Computed properties of LiTaIrIn (F-43m)

LiTaIrIn was derived from LiTaIrAl (F-43m) by replacing Al by In.

We optimised the atoms and lattice with plane-wave r2SCAN in VASP, keeping the symmetry. We then ran the hybrid HSE06 (VASP) on the result.

Computing times, on virtual CPUs of a shared Intel Xeon server
Method | k-points | One run
r2SCAN (VASP) | 9×9×9 | not given
SCAN (GPAW) | 9×9×9 | 70 s on 2 CPUs
MVS (VASP) | 9×9×9 | not given
DD-RSH-CAM (VASP) | 5×5×5 | not given
HSE06 (VASP) | 4×4×4 | not given
RPA@r2SCAN (VASP) | n/a | not given
One run is the wall time to compute the 4-atom cell from scratch, at fixed geometry with those k-points, plus any analysis of its bands, orbitals and charges, which differs between methods. One run of DD-RSH-CAM (VASP) leaves out the run for its permittivity. Semilocal runs correct the energies, forces and stresses of HSE06 (VASP) for a coarse k-mesh, and a single run's time leaves them out. The RPA's time for a cell covers about twenty starts of its program, on the primitive cell and several k-meshes, which count as one run.

Spin-orbit coupling is left out of the gap, though the crystal holds Ir. A mobility here is the drift mobility that phonons alone allow, with no impurities, defects or alloy disorder; a Hall mobility can be 0.6 to 2 times that. It is from the Boltzmann equation at the r2SCAN geometry, with bands fitted to a separate HSE06 run and spin–orbit coupling added. The phonons and couplings are PBEsol's, as the program for them takes no meta-GGA. The phonons are adjusted to match the speeds of sound and zone-centre vibrations of r2SCAN (VASP), and PBEsol's permittivity is lowered by a rule tuned to measured ones. In tests with r2SCAN the mobility was 0.7 to 1.2 times the highest measured one for the purest crystals (Si, Ge, GaAs and InP). Across 33 crystals this ratio was typically 1.3, as it was with PBEsol, and between 0.8 and 5 in four cases out of five. A change of under about 10% can be numerical. For electrons and holes, two kinds of valley lie so close in energy that HSE06's usual error could change the mobility greatly. The HSE06 k-mesh is coarse, which can put its gap about 0.05 eV off.

Method | Band gap (eV) | Formation energy (eV/atom) | Volume per atom (Å³) | Electron mobility at 300 K (mean over directions), in cm²/(V s)
r2SCAN | 1.16 | −0.514 | 15.79 | 175
HSE06 | 1.56 | n/a | n/a | n/a

In r2SCAN the gap is indirect; the valence edge is mainly Ir d, In p and Ir p; the conduction edge is mainly Ta d. Local-orbital vdW-DF-cx in the program SIESTA disagrees on the formation energy, giving −0.365 eV/atom. PBEsol+SOC in the program GPAW disagrees on the band gap, giving 0.74 eV.

At 0 K, r2SCAN finds no imaginary vibration at the zone centre. The RPA's numerical error is about 5 meV per atom in a crystal with a clear gap and 15 in one without, or at times three times that, so it doesn't resolve smaller differences. In RPA@r2SCAN (VASP), at the r2SCAN geometry, this crystal's formation energy from the elements is −0.467 eV/atom.

The crystal is cubic (F-43m). Its primitive cell in fractional coordinates:
a, b, c = 4.47, 4.47, 4.47 Å; α, β, γ = 60°, 60°, 60°
Li 0 0 0
In 0.25 0.25 0.25
Ta 0.75 0.75 0.75
Ir 0.5 0.5 0.5